Relaxed structures: SnGe2

Films of SnGe2 were cut with (001) or (100) faces. Hydrogen caps every broken bond. Indices refer to the conventional cell of the ordered crystal (C2/m). On the cubic axes of the simpler crystal in which Ge and Sn aren't told apart, (001) is of the type {331} and (100) is of the type {100}. The in-plane lattice was held at the bulk's, and all atoms relaxed.

SnGe2 (C2/m), relaxed in r2SCAN (VASP):
{"group": "C2/m", "cell": {"a": 18.428, "b": 4.23, "c": 8.46, "beta": 103.27}, "sites": [["Ge", "4i", 0.0355, 0, 0.8906], ["Ge", "4i", 0.0405, 0, 0.3974], ["Ge", "4i", 0.1173, 0.5, 0.433], ["Ge", "4i", 0.1988, 0.5, 0.2416], ["Sn", "4i", 0.1222, 0.5, 0.9389], ["Sn", "4i", 0.214, 0.5, 0.7166]]}

SnGe2 (C2/m), relaxed in PBEsol (VASP):
{"group": "C2/m", "cell": {"a": 18.393, "b": 4.217, "c": 8.452, "beta": 103.23}, "sites": [["Ge", "4i", 0.0352, 0, 0.8902], ["Ge", "4i", 0.0404, 0, 0.3976], ["Ge", "4i", 0.117, 0.5, 0.4334], ["Ge", "4i", 0.1985, 0.5, 0.2416], ["Sn", "4i", 0.1225, 0.5, 0.9387], ["Sn", "4i", 0.214, 0.5, 0.7162]]}

The (001) surface of SnGe2 (C2/m), 8.2 Å film, hydrogen-capped, relaxed in r2SCAN (VASP):
18
Lattice="4.2302 0 0 -2.1151 9.2145 0 0 0 22.8843" pbc="T T F"
H 0 5.452 6.516
H 2.115 8.457 7.384
H 2.115 1.929 7.476
Ge 0 5.978 7.967
Ge 2.115 7.24 8.335
Sn 2.115 2.562 9.081
Ge 0 4.047 9.457
Ge 2.115 8.154 10.596
Sn 2.115 0.445 10.936
Sn 0 4.893 11.949
Ge 2.115 6.399 12.288
Ge 2.115 1.292 13.427
Sn 0 2.777 13.803
Ge 2.115 7.313 14.55
Ge 0 8.575 14.917
H 0 3.41 15.408
H 2.115 6.096 15.501
H 0 9.101 16.369

The (001) surface of SnGe2 (C2/m), 8.2 Å film, hydrogen-capped, relaxed in PBEsol (VASP):
18
Lattice="4.2166 0 0 -2.1083 9.1965 0 0 0 22.8843" pbc="T T F"
H 0 5.437 6.51
H 2.108 8.455 7.383
H 2.108 1.907 7.486
Ge 0 5.966 7.97
Ge 2.108 7.229 8.337
Sn 2.108 2.554 9.093
Ge 0 4.039 9.461
Ge 2.108 8.138 10.596
Sn 2.108 0.446 10.939
Sn 0 4.882 11.945
Ge 2.108 6.386 12.288
Ge 2.108 1.289 13.423
Sn 0 2.774 13.792
Ge 2.108 7.296 14.547
Ge 0 8.558 14.914
H 0 3.421 15.398
H 2.108 6.07 15.501
H 0 9.088 16.374

The (100) surface of SnGe2 (C2/m), 9.0 Å film, hydrogen-capped, relaxed in r2SCAN (VASP):
20
Lattice="4.2302 0 0 0 8.4603 0 0 0 22.7494" pbc="T T F"
H 1.33 7.122 6.542
H 2.9 7.122 6.542
H 1.213 3.42 6.922
H 3.017 3.42 6.922
Sn 0 7.247 7.597
Ge 0 3.334 7.846
Sn 0 1.087 9.161
Ge 0 5.268 9.316
Ge 2.115 1.046 10.712
Ge 2.115 5.283 10.679
Ge 2.115 3.168 12.038
Ge 2.115 7.391 12.071
Ge 0 7.405 13.434
Sn 0 3.127 13.589
Ge 0 0.88 14.904
Sn 0 5.427 15.152
H 1.213 0.793 15.828
H 3.017 0.793 15.828
H 1.33 5.552 16.207
H 2.9 5.552 16.207

The (100) surface of SnGe2 (C2/m), 9.0 Å film, hydrogen-capped, relaxed in PBEsol (VASP):
20
Lattice="4.2166 0 0 0 8.4518 0 0 0 22.7494" pbc="T T F"
H 1.363 7.131 6.568
H 2.853 7.131 6.568
H 1.236 3.405 6.939
H 2.981 3.405 6.939
Sn 0 7.243 7.608
Ge 0 3.325 7.858
Sn 0 1.081 9.172
Ge 0 5.265 9.321
Ge 2.108 1.042 10.72
Ge 2.108 5.28 10.679
Ge 2.108 3.167 12.029
Ge 2.108 7.381 12.07
Ge 0 7.396 13.429
Sn 0 3.128 13.577
Ge 0 0.884 14.891
Sn 0 5.418 15.141
H 1.236 0.804 15.81
H 2.981 0.804 15.81
H 1.363 5.53 16.182
H 2.853 5.53 16.182
